AlCo2Cu4 (P1)

This crystal was modelled from Pt3Cu4 (R3) by replacing 66.7% of the Pt by Co in an ordered pattern, then replacing Pt by Al.

How was it computed?
Structure relaxed by r2SCAN in the program VASP. Relaxed separately: PBEsol (VASP) and the machine-learned potential MACE-MPA-0.

Computing times, on virtual CPUs of a shared Intel Xeon server
Method | k-points | One run
r2SCAN (VASP) | 9×9×9 | not given
PBEsol (VASP) | 9×9×9 | not given
MACE-MPA-0 | n/a | under 1 s on 1 CPU
PBEsol+DMFT (w2dynamics) | 8×8×8 | 7.3 min on 16 CPUs
One run is the wall time to compute the 7-atom cell from scratch, at fixed geometry with those k-points, plus any analysis of its bands, orbitals and charges, which differs between methods. DMFT's k-points and times are for primitive cells, which can have fewer atoms, and one run covers its bands and all the iterations of its loop.

r2SCAN tends to overstate a metal's moments. Bulk AlCo2Cu4 was computed with parallel spins. At its relaxed geometry under PBEsol, one antiparallel start ends about 60 meV per magnetic atom higher, and no other order was tried. That test may not hold for r2SCAN, which finds much larger moments.

Where are the atoms?
The crystal is triclinic (P1). Its primitive cell in POSCAR format:
AlCo2Cu4
1.0
3.3507 1.9616 2.1263
-3.2893 1.9563 2.0313
0.0264 -3.9328 2.0923
Cu Co Al
4 2 1
Direct
0.3365 0.3369 0.334
0.4766 0.6186 0.9073
0.9022 0.4742 0.6167
0.6162 0.9055 0.4756
0.0332 0.7599 0.1804
0.7752 0.1905 0.0563
0.1917 0.0461 0.7614

What is known of its stability?
At 0 K, MACE-MPA-0 finds no imaginary vibration in a supercell of 56 atoms.

What does the calculation predict?
Property | Method and value
Formation energy (eV/atom) | r2SCAN gives −0.019, PBEsol gives −0.029, MACE-MPA-0 gives −0.029
Spin moment per atom (μB) | r2SCAN gives 0.45, PBEsol gives 0.33
Volume per atom (Å³) | r2SCAN gives 11.64, PBEsol gives 11.34, MACE-MPA-0 gives 11.78
Bulk modulus (GPa) | MACE-MPA-0 gives 143

It has no band gap in r2SCAN, and the states at the Fermi level are mainly Co d and Cu d. The force field EAM disagrees on the bulk modulus, giving 90 GPa. Dynamical mean-field theory (PBEsol+DMFT in w2dynamics; U = 7.3 eV and J = 0.88 eV on Co d) describes the paramagnet at 600 K. Such results depend on U and J. The paramagnet is a Fermi liquid. It has a mass enhancement of 2.1 and unscreened d moments of up to 0.7 μB.